Relaxed structures: HfWO4

Biaxial strain was applied to HfWO4 in the (001) plane. Positive strain is tensile. Indices refer to the conventional cell of the ordered crystal (Pc). The atoms and the rest of the lattice relaxed, so that the only stress is the imposed one.

HfWO4 (Pc), -0.5% biaxial strain in the (001) plane, relaxed in PBE (VASP):
{"group": "Pc", "cell": {"a": 5.036, "b": 5.044, "c": 5.356, "beta": 102.13}, "sites": [["Hf", "2a", 0.2873, 0.1974, 0.7084], ["O", "2a", 0.0564, 0.0731, 0.3535], ["O", "2a", 0.4406, 0.4974, 0.9869], ["O", "2a", 0.5727, 0.0018, 0.0168], ["O", "2a", 0.9229, 0.4283, 0.6364], ["W", "2a", 0.7201, 0.2963, 0.2981]]}

HfWO4 (Pc), +0.5% biaxial strain in the (001) plane, relaxed in PBE (VASP):
{"group": "Pc", "cell": {"a": 5.086, "b": 5.095, "c": 5.307, "beta": 102.32}, "sites": [["Hf", "2a", 0.2864, 0.1979, 0.708], ["O", "2a", 0.0572, 0.0765, 0.3492], ["O", "2a", 0.4424, 0.4974, 0.9883], ["O", "2a", 0.5699, 0.0015, 0.0157], ["O", "2a", 0.9226, 0.4241, 0.6407], ["W", "2a", 0.7214, 0.2972, 0.2981]]}

HfWO4 (Pc), +1% biaxial strain in the (001) plane, relaxed in PBE (VASP):
{"group": "Pc", "cell": {"a": 5.112, "b": 5.12, "c": 5.283, "beta": 102.42}, "sites": [["Hf", "2a", 0.286, 0.1981, 0.7078], ["O", "2a", 0.0576, 0.0782, 0.3471], ["O", "2a", 0.4433, 0.4974, 0.989], ["O", "2a", 0.5685, 0.0013, 0.0152], ["O", "2a", 0.9225, 0.4222, 0.6427], ["W", "2a", 0.7221, 0.2977, 0.2981]]}

HfWO4 (Pc), +1% biaxial strain in the (001) plane, other dimensions held, relaxed in PBE (VASP):
{"group": "Pc", "cell": {"a": 5.113, "b": 5.12, "c": 5.334, "beta": 102.35}, "sites": [["Hf", "2a", 0.2862, 0.1979, 0.7078], ["O", "2a", 0.0574, 0.0765, 0.3499], ["O", "2a", 0.4439, 0.497, 0.9886], ["O", "2a", 0.5679, 0.0011, 0.0157], ["O", "2a", 0.9222, 0.4244, 0.6396], ["W", "2a", 0.7224, 0.2975, 0.2984]]}
